Relaxed structures: WNi

Biaxial strain was applied to WNi in the (001) plane. Positive strain is tensile. The atoms and the rest of the lattice relaxed, so that the only stress is the imposed one.

WNi (P4/mmm), -1.2% biaxial strain in the (001) plane, relaxed in PBEsol (VASP):
{"group": "P4/mmm", "cell": {"a": 2.62, "c": 3.747}, "sites": [["Ni", "1d", 0.5, 0.5, 0.5], ["W", "1a", 0, 0, 0]]}

WNi (P4/mmm), -2.4% biaxial strain in the (001) plane, relaxed in PBEsol (VASP):
{"group": "P4/mmm", "cell": {"a": 2.588, "c": 3.808}, "sites": [["Ni", "1d", 0.5, 0.5, 0.5], ["W", "1a", 0, 0, 0]]}

WNi (P4/mmm), -3.6% biaxial strain in the (001) plane, relaxed in PBEsol (VASP):
{"group": "P4/mmm", "cell": {"a": 2.556, "c": 3.864}, "sites": [["Ni", "1d", 0.5, 0.5, 0.5], ["W", "1a", 0, 0, 0]]}

WNi (P4/mmm), -3.6% biaxial strain in the (001) plane, other dimensions held, relaxed in PBEsol (VASP):
{"group": "P4/mmm", "cell": {"a": 2.556, "c": 3.688}, "sites": [["Ni", "1d", 0.5, 0.5, 0.5], ["W", "1a", 0, 0, 0]]}
